Relaxed structures: RbTiSe2

The outermost plane of Se on both faces of a (001) film of RbTiSe2 was replaced by S or Te. The film has 12 atoms in its cell. They relaxed, at the in-plane lattice that an earlier step gave it.

A (001) film of RbTiSe2, about 8 Å thick (on the ordered crystal's own axes), spin-polarized, relaxed in PBEsol (our DFT code):
12
Lattice="7.1296 -0.0011 0 -3.1745 6.3839 0 0 0 20.0698" pbc="T T F"
Se 0.113 2.981 6.669
Rb -1.217 6.144 7.352
Ti 2.115 3.763 7.468
Se 2.4 6.086 8.061
Se 3.249 2.448 9.159
Rb -0.506 2.458 10.035
Ti 2.957 4.729 10.035
Se -1.999 5.485 10.911
Se 1.495 4.624 12.009
Ti 3.448 5.914 12.602
Rb 3.006 1.454 12.717
Se -0.698 1.672 13.401

A (001) film of RbTiSe2, about 8 Å thick (on the ordered crystal's own axes), spin-polarized, relaxed in r2SCAN (VASP):
12
Lattice="7.1296 -0.0011 0 -3.1745 6.3839 0 0 0 20.0698" pbc="T T F"
Se 0.128 2.935 6.534
Rb -1.239 6.127 7.211
Ti 2.106 3.716 7.418
Se 2.373 6.053 8.033
Se 3.196 2.424 9.2
Rb -0.513 2.463 10.035
Ti 2.954 4.731 10.035
Se -2.002 5.543 10.87
Se 1.511 4.663 12.037
Ti 3.486 5.942 12.652
Rb 3.012 1.481 12.859
Se -0.651 1.678 13.535

A (001) film of RbTiSe2, about 8 Å thick (on the ordered crystal's own axes), with S for the outermost Se, spin-polarized, relaxed in PBEsol (our DFT code):
12
Lattice="7.1296 -0.0011 0 -3.1745 6.3839 0 0 0 19.731" pbc="T T F"
S 0.148 3.074 6.659
Rb -1.202 6.114 7.239
Ti 2.084 3.766 7.316
Se 2.415 6.092 7.892
Se 3.253 2.444 8.984
Rb -0.504 2.457 9.865
Ti 2.963 4.726 9.865
Se -1.994 5.483 10.747
Se 1.496 4.609 11.839
Ti 3.431 5.94 12.415
Rb 3.041 1.454 12.492
S -0.766 1.599 13.072

A (001) film of RbTiSe2, about 8 Å thick (on the ordered crystal's own axes), with S for the outermost Se, spin-polarized, relaxed in r2SCAN (VASP):
12
Lattice="7.1296 -0.0011 0 -3.1745 6.3839 0 0 0 19.731" pbc="T T F"
S 0.163 3 6.536
Rb -1.232 6.104 7.098
Ti 2.075 3.713 7.271
Se 2.382 6.057 7.858
Se 3.202 2.422 9.031
Rb -0.513 2.463 9.865
Ti 2.954 4.731 9.865
Se -1.998 5.538 10.7
Se 1.512 4.654 11.873
Ti 3.475 5.972 12.46
Rb 3.035 1.485 12.633
S -0.693 1.618 13.195

A (001) film of RbTiSe2, about 8 Å thick (on the ordered crystal's own axes), with Te for the outermost Se, spin-polarized, relaxed in PBEsol (our DFT code):
12
Lattice="7.1296 -0.0011 0 -3.1745 6.3839 0 0 0 19.731" pbc="T T F"
Te 0.037 2.894 6.228
Rb -1.208 6.17 7.15
Ti 2.165 3.773 7.26
Se 2.395 6.084 7.896
Se 3.244 2.456 8.982
Rb -0.503 2.457 9.865
Ti 2.955 4.731 9.865
Se -2.009 5.486 10.749
Se 1.494 4.63 11.835
Ti 3.461 5.865 12.471
Rb 2.987 1.434 12.581
Te -0.654 1.779 13.503

A (001) film of RbTiSe2, about 8 Å thick (on the ordered crystal's own axes), with Te for the outermost Se, spin-polarized, relaxed in r2SCAN (VASP):
12
Lattice="7.1296 -0.0011 0 -3.1745 6.3839 0 0 0 19.731" pbc="T T F"
Te 0.065 2.877 6.056
Rb -1.223 6.152 7.022
Ti 2.158 3.735 7.199
Se 2.371 6.056 7.879
Se 3.188 2.435 9.013
Rb -0.509 2.461 9.865
Ti 2.957 4.73 9.865
Se -2.015 5.545 10.718
Se 1.508 4.664 11.852
Ti 3.492 5.887 12.532
Rb 2.997 1.455 12.709
Te -0.626 1.761 13.675
